Relaxed structures: Cu3TaAs2I2

Hydrostatic pressure was applied to Cu3TaAs2I2. The atoms and the lattice relaxed at each pressure.

Cu3TaAs2I2 (Cmm2), at 1.5 GPa, relaxed in PBEsol (GPAW):
{"group": "Cmm2", "cell": {"a": 8.011, "b": 8.037, "c": 5.728}, "sites": [["As", "4d", 0.2488, 0, 0.2529], ["Cu", "2a", 0, 0, 0.4775], ["Cu", "4c", 0.25, 0.25, 0.035], ["I", "4e", 0, 0.2724, 0.7239], ["Ta", "2a", 0, 0, 0.9989]]}

Cu3TaAs2I2 (Cmm2), at 3 GPa, relaxed in PBEsol (GPAW):
{"group": "Cmm2", "cell": {"a": 7.872, "b": 7.999, "c": 5.651}, "sites": [["As", "4d", 0.2467, 0.5, 0.2556], ["Cu", "2a", 0, 0, 0.4799], ["Cu", "4c", 0.25, 0.25, 0.0354], ["I", "4e", 0, 0.2749, 0.7205], ["Ta", "2a", 0, 0, 0.9973]]}

Cu3TaAs2I2 (Cmm2), at 6 GPa, relaxed in PBEsol (GPAW):
{"group": "Cmm2", "cell": {"a": 7.65, "b": 7.945, "c": 5.526}, "sites": [["As", "4d", 0.2392, 0.5, 0.2595], ["Cu", "2a", 0, 0, 0.4831], ["Cu", "4c", 0.25, 0.25, 0.0372], ["I", "4e", 0, 0.2789, 0.7149], ["Ta", "2a", 0, 0, 0.994]]}
